Relaxed structures: TiTaIr2

Films of TiTaIr2 with (110) faces were cut to different thicknesses. Each has the bulk's composition, and bare surfaces. The in-plane lattice was held at the bulk's, and all atoms relaxed.

The (110) surface of TiTaIr2 (P4/mmm), 4.1 Å film, relaxed in r2SCAN:
8
Lattice="7.2218 0 0 0 4.1192 0 0 0 15.0472" pbc="T T F"
Ti 0 2.06 6.418
Ir 1.648 0 6.617
Ir 5.574 0 6.617
Ta 3.611 2.06 6.581
Ir 1.648 2.06 8.431
Ir 5.574 2.06 8.431
Ta 3.611 0 8.466
Ti 0 0 8.629

The (110) surface of TiTaIr2 (P4/mmm), 4.1 Å film, relaxed in PBEsol:
8
Lattice="7.2171 0 0 0 4.0884 0 0 0 15.0472" pbc="T T F"
Ti 0 2.044 6.425
Ir 1.652 0 6.624
Ir 5.565 0 6.624
Ta 3.609 2.044 6.578
Ir 1.652 2.044 8.423
Ir 5.565 2.044 8.423
Ta 3.609 0 8.469
Ti 0 0 8.622

The (110) surface of TiTaIr2 (P4/mmm), 6.1 Å film, relaxed in r2SCAN:
12
Lattice="7.2218 0 0 0 4.1192 0 0 0 17.0944" pbc="T T F"
Ti 0 2.06 6.287
Ir 1.703 0 6.593
Ir 5.519 0 6.593
Ta 3.611 2.06 6.615
Ti 0 0 8.547
Ta 3.611 0 8.547
Ir 1.548 2.06 8.547
Ir 5.674 2.06 8.547
Ir 1.703 0 10.502
Ir 5.519 0 10.502
Ta 3.611 2.06 10.479
Ti 0 2.06 10.808

The (110) surface of TiTaIr2 (P4/mmm), 6.1 Å film, relaxed in PBEsol:
12
Lattice="7.2171 0 0 0 4.0884 0 0 0 17.0944" pbc="T T F"
Ti 0 2.044 6.304
Ir 1.699 0 6.607
Ir 5.518 0 6.607
Ta 3.609 2.044 6.617
Ti 0 0 8.547
Ta 3.609 0 8.547
Ir 1.561 2.044 8.547
Ir 5.656 2.044 8.547
Ir 1.699 0 10.488
Ir 5.518 0 10.488
Ta 3.609 2.044 10.478
Ti 0 2.044 10.79

The (110) surface of TiTaIr2 (P4/mmm), 8.2 Å film, relaxed in r2SCAN:
16
Lattice="7.2218 0 0 0 4.1192 0 0 0 19.1416" pbc="T T F"
Ti 0 2.06 6.222
Ir 1.763 0 6.598
Ir 5.459 0 6.598
Ta 3.611 2.06 6.617
Ti 0 0 8.422
Ir 1.579 2.06 8.545
Ir 5.643 2.06 8.545
Ta 3.611 0 8.632
Ta 3.611 2.06 10.509
Ir 1.579 0 10.596
Ir 5.643 0 10.596
Ti 0 2.06 10.72
Ta 3.611 0 12.525
Ir 1.763 2.06 12.544
Ir 5.459 2.06 12.544
Ti 0 0 12.92

The (110) surface of TiTaIr2 (P4/mmm), 8.2 Å film, relaxed in PBEsol:
16
Lattice="7.2171 0 0 0 4.0884 0 0 0 19.1416" pbc="T T F"
Ti 0 2.044 6.246
Ir 1.745 0 6.616
Ir 5.473 0 6.616
Ta 3.609 2.044 6.639
Ti 0 0 8.434
Ta 3.609 0 8.63
Ir 1.587 2.044 8.554
Ir 5.63 2.044 8.554
Ta 3.609 2.044 10.511
Ir 1.587 0 10.587
Ir 5.63 0 10.587
Ti 0 2.044 10.708
Ta 3.609 0 12.502
Ir 1.745 2.044 12.525
Ir 5.473 2.044 12.525
Ti 0 0 12.895

The (110) surface of TiTaIr2 (P4/mmm), 10.2 Å film, relaxed in r2SCAN:
20
Lattice="7.2218 0 0 0 4.1192 0 0 0 21.1888" pbc="T T F"
Ti 0 2.06 6.196
Ir 1.78 0 6.595
Ir 5.441 0 6.595
Ta 3.611 2.06 6.636
Ti 0 0 8.373
Ir 1.594 2.06 8.538
Ir 5.628 2.06 8.538
Ta 3.611 0 8.665
Ir 1.581 0 10.594
Ir 5.64 0 10.594
Ti 0 2.06 10.594
Ta 3.611 2.06 10.594
Ta 3.611 0 12.524
Ir 1.594 2.06 12.65
Ir 5.628 2.06 12.65
Ti 0 0 12.816
Ir 1.78 0 14.594
Ir 5.441 0 14.594
Ta 3.611 2.06 14.553
Ti 0 2.06 14.992

The (110) surface of TiTaIr2 (P4/mmm), 10.2 Å film, relaxed in PBEsol:
20
Lattice="7.2171 0 0 0 4.0884 0 0 0 21.1888" pbc="T T F"
Ti 0 2.044 6.228
Ir 1.766 0 6.621
Ir 5.451 0 6.621
Ta 3.609 2.044 6.654
Ti 0 0 8.39
Ir 1.601 2.044 8.554
Ir 5.616 2.044 8.554
Ta 3.609 0 8.661
Ir 1.592 0 10.594
Ir 5.625 0 10.594
Ti 0 2.044 10.594
Ta 3.609 2.044 10.594
Ta 3.609 0 12.528
Ir 1.601 2.044 12.635
Ir 5.616 2.044 12.635
Ti 0 0 12.798
Ta 3.609 2.044 14.535
Ir 1.766 0 14.568
Ir 5.451 0 14.568
Ti 0 2.044 14.96
